Relaxed structures from a DFT study of Be on Ti's site in TiO2 (P42/mnm)

They can include metastable forms and reference structures, such as a clean host or a free molecule. Learned potentials proposed many of the starting structures, and made any amorphous part.

A periodic cell (BeO128Ti63, charge +2), relaxed in r2SCAN:
192
Lattice="-9.1927 -9.1927 0 9.1927 -9.1927 0 0 -9.1927 11.8124" pbc="T T T"
Be -0.101 -17.565 0.006
Ti -4.471 -13.931 0.032
O -3.181 -12.431 0.001
O 1.411 -12.404 0.003
O 6.027 -12.351 0.007
O -1.406 -10.599 0.001
O 3.203 -10.602 0.002
Ti -4.606 -9.217 0.007
Ti 4.614 -9.217 0.01
O -3.201 -7.819 0.001
O 1.41 -7.815 0
O 6.006 -7.803 0.006
O -5.987 -6 0.006
O -1.398 -6.021 0.003
O 3.225 -6.02 0
Ti -0.012 -4.63 0.006
O -1.263 -1.435 0.085
O 0.116 -0.945 0.113
O -0.835 -17.415 1.437
O -8.485 -10.316 1.395
Ti -2.275 -16.125 1.498
Ti 2.29 -16.128 1.467
O -3.676 -14.714 1.516
O 0.901 -14.703 1.487
O -5.465 -12.925 1.452
O -0.895 -12.899 1.479
O 3.71 -12.898 1.483
Ti -6.827 -11.625 1.466
Ti -2.283 -11.523 1.472
Ti 2.304 -11.504 1.483
O -3.724 -10.13 1.47
O 0.9 -10.106 1.474
O 5.508 -10.117 1.48
O -5.499 -8.301 1.47
O -0.898 -8.303 1.465
O 3.712 -8.309 1.485
Ti -2.307 -6.917 1.48
Ti 2.307 -6.914 1.474
O -3.69 -5.503 1.471
O 0.907 -5.526 1.481
O -0.895 -3.73 1.491
Ti 6.85 -11.567 1.569
O 1.4 -17.038 2.941
Ti 4.582 -13.869 2.939
O -6.055 -10.582 2.906
O -1.404 -10.596 2.95
Ti -0.013 -9.18 2.907
O -3.207 -7.816 2.949
Ti -0.126 -18.311 2.962
O -3.175 -17.016 2.958
O -1.407 -15.185 2.975
O 3.191 -15.207 2.956
Ti -4.62 -13.782 3.005
Ti 0.008 -13.82 2.951
O -7.78 -12.429 2.951
O -3.196 -12.409 2.956
O 1.403 -12.401 2.962
O 6 -12.425 2.984
O 3.199 -10.603 2.963
O 7.752 -10.574 2.974
Ti -4.6 -9.217 2.952
Ti 4.597 -9.212 2.962
O 1.406 -7.809 2.955
O -1.405 -6.017 2.955
O 3.2 -6 2.958
Ti 0 -4.631 2.956
O 0.868 -19.289 4.388
O -0.912 -17.483 4.43
O 3.693 -17.503 4.43
Ti -2.335 -16.061 4.449
Ti 2.289 -16.127 4.429
O -3.711 -14.695 4.443
O 0.901 -14.706 4.436
O 5.478 -14.699 4.441
O -5.492 -12.88 4.437
O -0.894 -12.894 4.438
O 3.686 -12.892 4.417
O 8.299 -12.897 4.432
Ti -6.943 -11.461 4.419
Ti -2.289 -11.511 4.407
Ti 2.3 -11.512 4.433
O -3.711 -10.119 4.421
O 0.902 -10.107 4.407
O -0.895 -8.306 4.427
O 3.704 -8.3 4.434
Ti -2.306 -6.909 4.434
Ti 2.305 -6.903 4.427
O 0.899 -5.52 4.441
Ti 6.902 -11.498 4.48
O 5.482 -10.116 4.45
Ti 0.055 -9.235 5.824
O -1.401 -19.791 5.92
O 3.185 -19.787 5.898
Ti 0.024 -18.416 5.918
O -3.203 -16.997 5.916
O 1.399 -17.009 5.911
O -5.996 -15.197 5.923
O -1.4 -15.197 5.915
O 3.191 -15.197 5.901
O 7.778 -15.188 5.902
Ti -4.612 -13.782 5.937
Ti 0.002 -13.795 5.908
Ti 4.535 -13.752 5.875
O -7.795 -12.397 5.9
O -3.184 -12.398 5.92
O 1.388 -12.382 5.928
O 5.983 -12.403 5.921
O -1.386 -10.595 5.901
O 3.171 -10.588 5.931
Ti -4.596 -9.215 5.909
Ti 4.59 -9.21 5.917
O -3.205 -7.804 5.903
O 1.405 -7.817 5.907
Ti 0.001 -4.602 5.906
Ti -2.269 -11.491 7.339
O -0.931 -8.261 7.325
O -0.896 -22.09 7.383
Ti -2.3 -20.7 7.41
Ti 2.303 -20.698 7.385
O -3.717 -19.31 7.402
O 0.898 -19.299 7.378
O -5.502 -17.495 7.397
O -0.896 -17.5 7.376
O 3.711 -17.497 7.39
Ti -6.899 -16.104 7.38
Ti -2.291 -16.107 7.389
Ti 2.309 -16.098 7.386
Ti 6.835 -16.032 7.371
O -8.296 -14.714 7.385
O -3.696 -14.695 7.389
O 0.915 -14.69 7.396
O 5.476 -14.695 7.359
O -5.487 -12.893 7.396
O -0.893 -12.897 7.391
O 3.678 -12.887 7.409
Ti 2.238 -11.442 7.411
O -3.677 -10.109 7.385
O 0.858 -10.058 7.42
Ti -0.172 -9.027 8.737
O 7.794 -15.199 8.845
Ti 4.62 -13.829 8.809
Ti 0.003 -22.995 8.861
O -3.192 -21.614 8.863
O 1.407 -21.592 8.855
O -1.405 -19.791 8.866
O 3.209 -19.797 8.86
Ti -4.605 -18.391 8.868
Ti -0.005 -18.385 8.857
Ti 4.609 -18.402 8.866
O -7.797 -17.048 8.89
O -3.2 -17.005 8.866
O 1.406 -17.005 8.857
O 6.029 -17.018 8.856
O -6 -15.198 8.86
O -1.398 -15.203 8.864
O 3.213 -15.204 8.863
Ti -4.608 -13.845 8.871
Ti 0.001 -13.817 8.867
O -3.17 -12.394 8.862
O 1.358 -12.344 8.919
O -1.333 -10.582 8.906
O 3.126 -10.565 8.919
O 0.903 -23.889 10.332
O -0.893 -22.092 10.338
O 3.711 -22.087 10.335
Ti -2.296 -20.7 10.345
Ti 2.306 -20.689 10.336
O -3.721 -19.321 10.343
O 0.9 -19.3 10.33
O -5.49 -17.479 10.348
O -0.894 -17.499 10.335
O 3.715 -17.507 10.335
Ti -2.301 -16.11 10.344
Ti 2.308 -16.111 10.339
Ti 6.932 -16.14 10.342
O -3.687 -14.692 10.344
O 0.907 -14.717 10.333
O 5.522 -14.728 10.317
O 3.765 -12.948 10.35
Ti -2.311 -11.55 10.272
O 5.539 -19.296 10.352
O 8.379 -17.478 10.387
Ti -6.895 -16.114 10.351
O -0.9 -12.92 10.354
Ti 2.487 -11.706 10.354
O 1.369 -26.167 11.809
O -1.383 -24.397 11.808
Ti 0.015 -22.985 11.809
Ti 4.586 -22.977 11.809
O -6.082 -19.77 11.786
Ti 0.016 -18.41 11.795
O 1.428 -12.455 11.782

A periodic cell (BeO128Ti63, charge +1, atomic moments summing to 0.9 μB), relaxed in r2SCAN:
192
Lattice="-9.1927 -9.1927 0 9.1927 -9.1927 0 0 -9.1927 11.8124" pbc="T T T"
Be -0.056 -17.591 0.001
Ti -4.426 -13.949 0.017
O 1.407 -12.382 -0.001
O 3.202 -10.589 -0.001
O -5.957 -5.992 0.001
O -3.217 -3.232 -0.001
O -8.502 -9.902 0.099
O -0.816 -17.446 1.421
Ti 6.913 -11.464 1.431
O -8.224 -10.178 1.369
Ti -2.241 -16.14 1.487
Ti 2.329 -16.077 1.472
O -3.64 -14.728 1.507
O 0.923 -14.654 1.491
O -5.419 -12.957 1.454
O -0.893 -12.889 1.471
O 3.697 -12.889 1.484
Ti -6.728 -11.656 1.496
Ti -2.279 -11.508 1.479
Ti 2.311 -11.491 1.486
O -3.687 -10.097 1.477
O 0.906 -10.089 1.471
O 5.481 -10.102 1.484
O -5.502 -8.303 1.462
O -0.894 -8.288 1.464
O 3.713 -8.289 1.476
Ti -2.298 -6.887 1.465
Ti 2.313 -6.892 1.476
O -3.69 -5.499 1.478
O 0.913 -5.505 1.478
O -0.88 -3.695 1.471
O 1.407 -17 2.934
Ti 0.019 -13.792 2.947
Ti 4.638 -13.795 2.929
O -7.772 -12.393 2.933
O -5.989 -10.602 2.927
O -1.389 -10.589 2.95
O 7.812 -10.568 2.939
Ti -4.573 -9.193 2.946
Ti -0.013 -9.167 2.904
O -3.195 -7.792 2.947
O 1.409 -7.796 2.95
O -1.396 -5.993 2.95
Ti -0.003 -4.604 2.941
Ti -0.107 -18.284 2.974
O -3.156 -17.011 2.953
O -1.383 -15.187 2.965
O 3.205 -15.18 2.966
Ti -4.581 -13.794 3.012
O -3.184 -12.4 2.956
O 1.4 -12.373 2.967
O 5.993 -12.401 2.975
O 3.197 -10.585 2.965
Ti 4.601 -9.195 2.95
O 3.217 -5.997 2.955
O 0.896 -19.267 4.383
O -0.895 -17.468 4.425
O 3.702 -17.488 4.422
Ti 2.306 -16.097 4.414
Ti -2.315 -16.045 4.441
O -3.689 -14.695 4.446
O 0.91 -14.681 4.434
O 5.489 -14.682 4.443
O -5.482 -12.89 4.425
O -0.89 -12.882 4.442
O 3.687 -12.874 4.425
O 8.307 -12.88 4.422
Ti -2.276 -11.492 4.438
Ti 2.31 -11.493 4.441
Ti 6.891 -11.502 4.409
Ti -6.938 -11.436 4.425
O -3.692 -10.094 4.421
O 0.908 -10.09 4.409
O 5.498 -10.096 4.436
O -0.892 -8.29 4.423
O 3.709 -8.288 4.434
Ti -2.301 -6.888 4.428
Ti 2.302 -6.898 4.434
O 0.91 -5.496 4.425
Ti 0.042 -9.233 5.821
O -1.392 -19.774 5.903
Ti -4.591 -18.388 5.906
Ti 0.022 -18.408 5.932
O -3.185 -16.991 5.908
O 1.402 -16.988 5.905
O -5.992 -15.19 5.915
O -1.387 -15.186 5.911
O 3.2 -15.178 5.903
O 7.79 -15.176 5.899
Ti -9.18 -13.785 5.894
Ti -4.622 -13.765 5.933
Ti 0.015 -13.779 5.905
Ti 4.545 -13.739 5.867
O -7.788 -12.381 5.892
O -3.186 -12.388 5.915
O 1.394 -12.362 5.934
O 5.994 -12.386 5.902
O -5.993 -10.585 5.894
O -1.382 -10.584 5.903
O 3.181 -10.573 5.933
Ti -4.59 -9.196 5.9
O -3.194 -7.785 5.901
O 1.405 -7.803 5.902
O -0.921 -8.247 7.329
O -0.892 -22.076 7.37
Ti -2.287 -20.679 7.372
Ti 2.309 -20.688 7.386
O -3.71 -19.297 7.399
O 0.908 -19.284 7.373
O -5.49 -17.484 7.389
O -0.889 -17.487 7.374
O 3.711 -17.48 7.377
Ti -6.887 -16.089 7.393
Ti -2.296 -16.086 7.381
Ti 2.305 -16.085 7.374
Ti 6.841 -16.017 7.366
O -8.291 -14.697 7.376
O -3.692 -14.692 7.374
O 0.922 -14.669 7.396
O 5.489 -14.68 7.359
O -5.495 -12.885 7.38
O -0.887 -12.882 7.389
O 3.69 -12.87 7.409
Ti -2.296 -11.502 7.397
Ti 2.249 -11.428 7.423
O -3.678 -10.088 7.376
O 0.872 -10.047 7.417
Ti -0.156 -9.026 8.73
Ti 0.009 -22.977 8.85
O 1.402 -21.57 8.847
O 3.202 -19.781 8.849
O -5.993 -15.183 8.84
O 7.812 -15.197 8.845
Ti 4.628 -13.806 8.805
O -3.194 -12.393 8.831
O -3.185 -21.597 8.855
O -1.391 -19.782 8.856
Ti -4.595 -18.375 8.861
Ti -0.002 -18.373 8.862
Ti 4.606 -18.389 8.854
O -7.787 -17.035 8.891
O -3.192 -16.989 8.861
O 1.409 -16.988 8.855
O 6.045 -17.013 8.854
O -1.39 -15.188 8.859
O 3.222 -15.189 8.856
Ti -4.552 -13.786 8.868
Ti 0.001 -13.787 8.863
O 1.371 -12.324 8.928
O -1.343 -10.567 8.884
O 3.141 -10.553 8.931
O 0.924 -23.847 10.314
O -0.892 -22.082 10.333
O 3.698 -22.082 10.322
Ti -2.288 -20.689 10.333
Ti 2.312 -20.683 10.336
O -3.692 -19.293 10.328
O 0.908 -19.284 10.327
O 5.485 -19.294 10.322
O -0.89 -17.485 10.331
O 3.713 -17.483 10.329
Ti -6.868 -16.072 10.343
Ti -2.292 -16.086 10.335
Ti 2.312 -16.086 10.332
Ti 6.966 -16.15 10.331
O -3.689 -14.693 10.327
O 0.917 -14.691 10.328
O 5.547 -14.726 10.305
O -0.894 -12.899 10.347
O 3.767 -12.949 10.35
O -5.488 -17.48 10.356
O 8.403 -17.49 10.387
Ti 2.5 -11.687 10.379
Ti -2.262 -11.455 10.376
O 1.358 -26.024 11.806
O -1.359 -24.4 11.804
Ti 0.024 -22.976 11.802
Ti 4.599 -22.957 11.802
O -3.176 -21.612 11.809
O -5.955 -19.827 11.806
O -1.392 -19.783 11.809
O 7.691 -19.828 11.811
Ti -4.581 -18.398 11.811
Ti 0.021 -18.397 11.794
Ti 4.605 -18.386 11.807
O -3.187 -16.992 11.811
O 1.412 -16.987 11.808
O 6.025 -17.002 11.808
O -1.39 -15.192 11.811
O 3.239 -15.201 11.809
Ti 0.011 -13.788 11.807
O 1.453 -12.434 11.806

A periodic cell (BeO128Ti63, charge -2), relaxed in r2SCAN:
192
Lattice="-9.1927 -9.1927 0 9.1927 -9.1927 0 0 -9.1927 11.8124" pbc="T T T"
O -1.393 -15.177 0
O 3.198 -15.182 0.001
Ti 0.009 -13.789 0
O -3.181 -12.388 0
O 1.41 -12.397 0
O -5.965 -10.592 0.001
O -1.387 -10.591 0.001
O 3.213 -10.597 0.001
Be -8.26 -9.317 0.001
Ti 0.011 -9.195 -0.001
O -7.726 -7.842 0
O -3.18 -7.8 0.001
O 1.405 -7.792 0.001
O 5.998 -7.794 0
O -1.383 -6 0.001
O 3.204 -5.997 0.002
Ti 0.019 -4.599 0
O -3.209 -3.215 0.001
O 1.424 -3.218 0.001
Ti 6.946 -11.446 1.427
O -8.205 -10.059 1.395
Ti -2.238 -16.138 1.471
Ti 2.313 -16.082 1.479
O -3.697 -14.678 1.48
O 0.902 -14.7 1.477
O -5.481 -12.888 1.478
O -0.884 -12.886 1.473
O 3.702 -12.893 1.481
Ti -6.874 -11.506 1.486
Ti -2.286 -11.491 1.485
Ti 2.307 -11.49 1.481
O -3.676 -10.095 1.48
O 0.913 -10.094 1.477
O 5.503 -10.083 1.487
O -5.468 -8.295 1.477
O -0.889 -8.294 1.48
O 3.699 -8.297 1.472
Ti -2.282 -6.898 1.482
Ti 2.309 -6.896 1.485
O -3.687 -5.506 1.476
O 0.912 -5.5 1.483
O -0.887 -3.71 1.475
O -0.938 -17.422 1.609
Ti 0.006 -18.391 2.805
Ti -4.572 -13.797 2.939
O -7.795 -12.377 2.947
O -3.229 -16.963 2.976
O 1.427 -16.993 2.951
O 3.211 -15.193 2.955
O -1.413 -15.145 2.976
Ti -0.003 -13.795 2.957
Ti 4.629 -13.775 2.961
O -3.18 -12.389 2.958
O 1.405 -12.392 2.953
O 5.997 -12.399 2.969
O -5.97 -10.597 2.958
O -1.384 -10.593 2.957
O 3.206 -10.591 2.955
O 7.83 -10.611 2.957
Ti -4.582 -9.193 2.952
Ti 0.009 -9.194 2.983
Ti 4.609 -9.179 2.952
O -3.185 -7.798 2.956
O 1.408 -7.796 2.957
O -1.387 -5.994 2.955
O 3.208 -6.001 2.957
Ti 0.002 -4.596 2.951
O 0.924 -19.288 4.433
O -0.891 -17.479 4.423
O 3.71 -17.49 4.431
Ti -2.274 -16.098 4.423
Ti 2.307 -16.093 4.416
O -3.691 -14.683 4.44
O 0.908 -14.691 4.427
O 5.505 -14.694 4.435
O -5.492 -12.89 4.43
O -0.882 -12.882 4.438
O 3.699 -12.891 4.428
O 8.304 -12.894 4.432
Ti -6.895 -11.472 4.436
Ti -2.28 -11.486 4.448
Ti 2.3 -11.488 4.426
Ti 6.891 -11.505 4.406
O -3.679 -10.093 4.431
O 0.912 -10.094 4.436
O 5.511 -10.089 4.425
O -0.892 -8.291 4.433
O 3.696 -8.3 4.439
Ti -2.286 -6.9 4.441
Ti 2.306 -6.898 4.443
O 0.914 -5.494 4.427
Ti 0.006 -18.392 5.838
O -1.39 -19.783 5.901
Ti -4.582 -18.388 5.903
O -3.191 -16.989 5.908
O 1.405 -16.985 5.903
O -5.987 -15.191 5.908
O -1.385 -15.185 5.912
O 3.204 -15.192 5.905
Ti -9.177 -13.792 5.902
Ti -4.598 -13.785 5.887
Ti 0.015 -13.792 5.907
Ti 4.592 -13.788 5.921
O -7.783 -12.394 5.906
O -3.188 -12.39 5.908
O 1.408 -12.395 5.906
O 6.003 -12.389 5.904
O -5.977 -10.595 5.91
O -1.388 -10.59 5.912
O 3.216 -10.594 5.903
Ti -4.584 -9.195 5.904
O -3.19 -7.796 5.905
O 1.405 -7.79 5.911
O -1.385 -5.992 5.903
Ti 0.007 -9.194 5.975
O -0.882 -22.074 7.374
Ti -2.286 -20.677 7.367
Ti 2.302 -20.681 7.39
O -3.68 -19.284 7.379
O 0.913 -19.289 7.378
O -5.482 -17.49 7.38
O -0.891 -17.485 7.379
O 3.697 -17.493 7.372
Ti -6.882 -16.09 7.403
Ti -2.288 -16.094 7.377
Ti 2.307 -16.092 7.376
Ti 6.914 -16.094 7.394
O -8.284 -14.69 7.385
O -3.687 -14.695 7.377
O 0.913 -14.688 7.385
O 5.5 -14.684 7.371
O -5.493 -12.892 7.383
O -0.887 -12.895 7.381
O 3.698 -12.89 7.381
Ti -2.299 -11.506 7.408
Ti 2.294 -11.468 7.378
O -3.681 -10.089 7.385
O 0.923 -10.095 7.379
O -0.892 -8.286 7.394
Ti 0.012 -18.386 8.829
O 5.964 -16.964 8.837
O 7.78 -15.144 8.838
Ti -4.567 -13.779 8.848
O -3.196 -12.4 8.841
Ti -0.004 -22.983 8.852
O -3.182 -21.582 8.854
O 1.406 -21.584 8.861
O -1.384 -19.786 8.856
O 3.206 -19.785 8.859
Ti -4.588 -18.386 8.86
Ti 4.61 -18.375 8.856
O -7.767 -16.993 8.862
O -3.185 -16.991 8.858
O 1.408 -16.989 8.858
O -5.981 -15.194 8.858
O -1.387 -15.187 8.859
O 3.206 -15.194 8.857
Ti 0.004 -13.792 8.86
Ti 4.612 -13.792 8.869
O 1.397 -12.378 8.866
O -1.364 -10.611 8.857
O 3.222 -10.598 8.854
Ti -0.002 -9.193 9.007
O 8.252 -17.421 10.206
O 0.903 -23.893 10.334
O -0.884 -22.078 10.338
O 3.702 -22.086 10.33
Ti -2.285 -20.684 10.33
Ti 2.307 -20.683 10.336
O -3.676 -19.287 10.332
O 0.913 -19.287 10.336
O 5.502 -19.277 10.324
O -5.468 -17.488 10.335
O -0.89 -17.487 10.333
O 3.699 -17.49 10.339
Ti -6.888 -16.083 10.342
Ti -2.283 -16.092 10.335
Ti 2.308 -16.089 10.336
Ti 6.951 -16.133 10.343
O -3.687 -14.698 10.335
O 0.912 -14.693 10.33
O 5.494 -14.678 10.329
O -0.888 -12.903 10.337
O 3.711 -12.889 10.333
Ti 2.31 -11.503 10.331
Ti -2.247 -11.454 10.384
O 0.987 -10.059 10.418
Ti -4.56 -23.004 11.809
Ti -4.573 -18.389 11.809
Ti 4.61 -18.385 11.809
Ti -4.58 -13.78 11.81
O -1.438 -10.639 11.81

A periodic cell (BeO52Ti25, charge -2), relaxed in r2SCAN:
78
Lattice="9.1927 0 -2.9531 0 4.5963 -8.8593 4.5963 9.1927 0" pbc="T T T"
O 8.399 5.454 -10.444
Ti 7.076 6.735 -10.365
Ti 11.542 11.522 -10.375
O 10.08 8.301 -10.34
O 8.273 10.102 -10.329
O 10.078 12.891 -10.337
Ti 9.205 4.542 -8.886
Ti 4.586 4.615 -8.852
O 6.033 5.971 -8.879
O 10.592 6.007 -8.854
O 3.184 7.805 -8.858
O 7.81 7.77 -8.873
Ti 9.177 9.252 -8.86
O 10.573 10.596 -8.85
O 7.803 12.391 -8.852
O 12.388 12.405 -8.869
O 1.41 5.984 -8.838
Ti 4.631 9.147 -8.84
O 5.987 10.598 -8.849
Be 0.432 4.67 -8.626
O 0.956 3.724 -7.4
O 5.484 3.714 -7.387
O 3.703 5.514 -7.382
O 8.303 5.503 -7.413
Ti 2.262 6.934 -7.368
Ti 6.892 6.91 -7.405
Ti 11.475 6.859 -7.355
O 5.5 8.282 -7.382
O 10.091 8.3 -7.375
O 3.693 10.091 -7.372
O 8.272 10.079 -7.383
O 12.872 10.113 -7.371
Ti 6.859 11.51 -7.366
Ti 11.438 11.488 -7.368
O 3.21 3.192 -5.892
O 7.751 3.25 -5.936
Ti 4.574 4.619 -5.887
Ti 9.16 4.62 -5.912
O 5.993 5.999 -5.906
O 10.574 5.995 -5.91
O 3.191 7.806 -5.897
O 7.789 7.792 -5.907
Ti 9.199 9.158 -5.911
O 5.983 10.602 -5.901
O 10.537 10.623 -5.924
Ti 4.541 9.222 -5.83
O 8.223 0.992 -4.549
Ti 2.319 2.284 -4.408
Ti 6.905 2.308 -4.424
O 0.894 3.696 -4.44
O 5.482 3.728 -4.422
O 10.067 3.691 -4.44
O 3.683 5.505 -4.43
O 8.275 5.509 -4.43
Ti 6.821 6.941 -4.423
Ti 11.552 6.917 -4.38
O 5.488 8.305 -4.426
O 10.084 8.298 -4.432
O 8.283 10.093 -4.424
O 5.998 1.399 -2.956
O 7.782 3.205 -2.957
O 10.567 5.982 -2.954
O 1.401 1.389 -2.944
O 3.187 3.2 -2.947
Ti 4.612 4.549 -2.896
Ti 9.153 4.669 -2.939
O 5.959 6.042 -2.929
O 3.209 7.79 -2.943
O 7.762 7.822 -2.94
O 12.349 7.757 -2.947
Ti 9.193 9.193 -2.935
Ti 4.554 9.218 -2.778
O 3.699 0.914 -1.474
O 5.495 3.701 -1.468
O 3.69 5.493 -1.465
Ti 2.225 2.3 -1.435
Ti 6.785 7.016 -1.448
O 5.471 8.379 -1.316

A periodic cell (BeO52Ti25, charge -2), relaxed in r2SCAN:
78
Lattice="9.1927 0 -2.9531 0 4.5963 -8.8593 4.5963 9.1927 0" pbc="T T T"
Be 9.439 4.917 -11.431
O 8.357 5.515 -10.371
Ti 11.564 11.511 -10.374
Ti 6.999 6.825 -10.344
O 10.103 8.291 -10.346
O 8.304 10.081 -10.346
O 10.094 12.889 -10.339
O 1.384 5.984 -8.855
O 6.011 5.979 -8.877
O 10.605 6.002 -8.867
O 3.198 7.787 -8.878
O 7.798 7.793 -8.867
Ti 4.592 9.171 -8.855
O 5.988 10.595 -8.86
O 10.587 10.591 -8.858
O 7.804 12.382 -8.867
O 12.404 12.394 -8.867
Ti 4.599 4.601 -8.841
Ti 9.165 4.593 -8.819
Ti 9.187 9.248 -8.837
O 0.901 3.777 -7.452
O 5.498 3.694 -7.396
O 3.702 5.501 -7.398
O 8.299 5.497 -7.405
Ti 6.865 6.927 -7.391
O 5.502 8.285 -7.391
O 10.095 8.291 -7.389
O 3.693 10.083 -7.386
O 8.292 10.087 -7.385
O 12.884 10.097 -7.388
Ti 11.464 11.471 -7.376
Ti 6.774 11.618 -7.39
Ti 2.317 6.926 -7.341
Ti 11.469 6.87 -7.347
O 3.19 3.202 -5.917
O 7.794 3.2 -5.929
Ti 4.603 4.598 -5.872
Ti 9.204 4.587 -5.874
O 6 5.988 -5.925
O 10.592 5.986 -5.92
O 3.206 7.793 -5.913
O 7.802 7.783 -5.923
Ti 9.162 9.201 -5.923
O 5.974 10.616 -5.926
O 10.589 10.588 -5.916
Ti 4.599 9.226 -5.826
O 0.909 3.696 -4.452
O 8.301 0.925 -4.425
Ti 6.973 2.227 -4.419
Ti 2.336 2.307 -4.402
O 5.488 3.693 -4.448
O 10.094 3.684 -4.445
O 3.702 5.497 -4.44
O 8.303 5.484 -4.449
Ti 6.881 6.902 -4.415
Ti 11.55 6.942 -4.382
O 5.514 8.29 -4.447
O 10.101 8.3 -4.442
O 8.287 10.087 -4.439
O 1.392 1.401 -2.966
O 6 1.394 -2.954
O 3.201 3.188 -2.959
O 7.793 3.201 -2.961
O 6.015 5.965 -2.978
O 10.585 5.982 -2.966
O 3.201 7.795 -2.964
O 7.83 7.768 -2.985
O 12.364 7.758 -2.952
Ti 4.63 4.544 -2.934
Ti 9.212 4.622 -2.921
Ti 9.218 9.163 -2.944
Ti 4.594 9.188 -2.8
O 5.564 8.255 -1.565
O 3.69 0.886 -1.488
O 5.501 3.693 -1.472
O 3.71 5.49 -1.488
Ti 6.846 6.932 -1.459
Ti 2.254 2.227 -1.428

A periodic cell (BeO52Ti25, charge +2), relaxed in HSE06:
78
Lattice="9.1927 0 -2.9531 0 4.5963 -8.8593 4.5963 9.1927 0" pbc="T T T"
O 8.368 5.594 -10.38
O 10.135 8.282 -10.358
O 8.398 10.044 -10.354
O 10.082 12.878 -10.355
Ti 6.896 6.897 -10.313
Ti 11.454 11.421 -10.262
Ti 4.583 4.591 -8.909
Ti 9.05 4.669 -8.907
O 1.385 6.037 -8.904
O 6.027 5.984 -8.879
O 10.629 5.961 -8.887
O 3.211 7.775 -8.897
O 7.801 7.802 -8.857
Ti 4.548 9.221 -8.929
O 6.047 10.541 -8.914
O 10.621 10.58 -8.856
O 7.74 12.389 -8.909
O 12.333 12.436 -8.856
Ti 9.292 9.002 -8.836
O 4.692 12.863 -8.745
Ti 2.336 6.856 -7.471
O 5.288 12.681 -7.495
O 5.451 3.693 -7.394
O 3.713 5.489 -7.423
O 8.306 5.515 -7.417
O 5.499 8.283 -7.41
O 10.127 8.262 -7.38
O 3.718 10.053 -7.387
O 8.348 10.069 -7.41
O 12.872 10.136 -7.44
Ti 6.993 11.359 -7.427
Ti 11.39 11.578 -7.353
Ti 6.867 6.901 -7.345
O 3.137 3.212 -5.966
Ti 4.654 9.145 -6.01
O 7.785 3.223 -5.932
Ti 4.574 4.623 -5.905
Ti 9.129 4.599 -5.908
O 5.994 6.013 -5.909
O 10.637 6.009 -5.925
O 3.219 7.77 -5.923
O 7.777 7.792 -5.904
Ti 9.172 9.213 -5.856
O 6.027 10.564 -5.934
O 10.633 10.587 -5.905
Ti 11.491 6.863 -4.563
Ti 2.2 2.396 -4.49
O 0.87 3.704 -4.483
O 5.486 3.703 -4.466
O 10.111 3.717 -4.487
Ti 2.333 6.845 -4.543
O 8.373 0.946 -4.404
Ti 6.935 2.27 -4.39
O 3.72 5.485 -4.443
O 8.341 5.493 -4.433
Ti 6.813 6.99 -4.377
O 5.458 8.336 -4.4
O 10.115 8.293 -4.423
O 8.335 10.069 -4.446
Ti 4.405 9.382 -3.095
Be 9.098 0.841 -2.968
O 1.405 1.369 -2.961
O 6.02 1.41 -2.957
O 3.187 3.183 -3
O 7.822 3.2 -2.975
Ti 4.628 4.521 -2.986
Ti 9.292 4.575 -3.05
O 10.664 6.042 -2.969
Ti 9.223 9.185 -2.981
O 5.997 6.031 -2.932
O 12.565 7.743 -2.871
O 3.264 7.814 -2.92
O 7.745 7.811 -2.925
O 3.718 0.896 -1.493
Ti 2.326 2.241 -1.542
O 5.494 3.698 -1.506
O 3.714 5.473 -1.506
Ti 7.124 6.65 -1.484

A periodic cell (BeO52Ti25, charge +1, net moment 1 μB), relaxed in HSE06:
78
Lattice="9.1927 0 -2.9531 0 4.5963 -8.8593 4.5963 9.1927 0" pbc="T T T"
O 8.359 5.55 -10.394
Ti 11.473 11.501 -10.406
Ti 6.904 6.879 -10.338
O 10.123 8.278 -10.342
O 8.343 10.005 -10.349
O 10.054 12.878 -10.35
Ti 4.588 4.576 -8.904
Ti 9.031 4.685 -8.877
O 6.007 5.983 -8.883
O 10.616 5.972 -8.887
O 1.364 6.165 -8.9
O 3.234 7.789 -8.893
O 7.788 7.778 -8.857
Ti 4.571 9.251 -8.936
O 6.043 10.551 -8.887
O 7.826 12.33 -8.883
O 12.366 12.408 -8.902
Ti 9.361 9.057 -8.841
O 10.585 10.569 -8.84
O 5.273 13.099 -8.746
O 5.542 12.816 -7.514
O 5.478 3.706 -7.391
O 3.687 5.47 -7.415
O 8.273 5.498 -7.426
Ti 2.356 6.884 -7.431
Ti 6.871 6.948 -7.39
O 10.123 8.248 -7.375
O 5.488 8.29 -7.405
O 8.352 10.021 -7.395
O 3.713 10.082 -7.406
O 12.869 10.13 -7.442
Ti 7.068 11.315 -7.37
Ti 11.383 11.553 -7.411
O 10.586 5.979 -5.962
Ti 4.583 9.129 -6.015
O 3.178 3.174 -5.935
O 7.775 3.189 -5.933
Ti 4.61 4.649 -5.905
Ti 9.158 4.632 -5.897
O 5.973 6.016 -5.908
O 3.208 7.787 -5.925
O 7.768 7.779 -5.908
O 6.011 10.583 -5.943
O 10.628 10.566 -5.914
Ti 9.187 9.155 -5.842
Ti 6.952 2.265 -4.451
Ti 2.179 2.379 -4.478
O 0.856 3.698 -4.495
O 5.496 3.703 -4.456
O 10.088 3.715 -4.508
O 8.382 0.907 -4.402
O 3.716 5.482 -4.447
O 8.297 5.471 -4.438
Ti 2.282 6.788 -4.448
Ti 11.539 6.931 -4.422
Ti 6.798 6.977 -4.371
O 5.448 8.337 -4.409
O 10.052 8.263 -4.427
O 8.313 10.059 -4.448
Ti 4.404 9.364 -3.097
Be 9.12 0.817 -2.964
O 1.398 1.367 -2.954
O 5.993 1.392 -2.965
O 3.183 3.192 -3.002
O 7.807 3.157 -2.975
Ti 4.621 4.51 -2.99
Ti 9.258 4.561 -3.041
O 10.566 5.929 -2.967
O 12.249 7.705 -2.971
Ti 9.19 9.235 -2.976
O 5.977 6.039 -2.922
O 3.231 7.801 -2.935
O 7.719 7.806 -2.912
O 3.687 0.889 -1.478
Ti 2.318 2.279 -1.511
O 5.497 3.703 -1.51
O 3.703 5.477 -1.504
Ti 7.115 6.659 -1.457
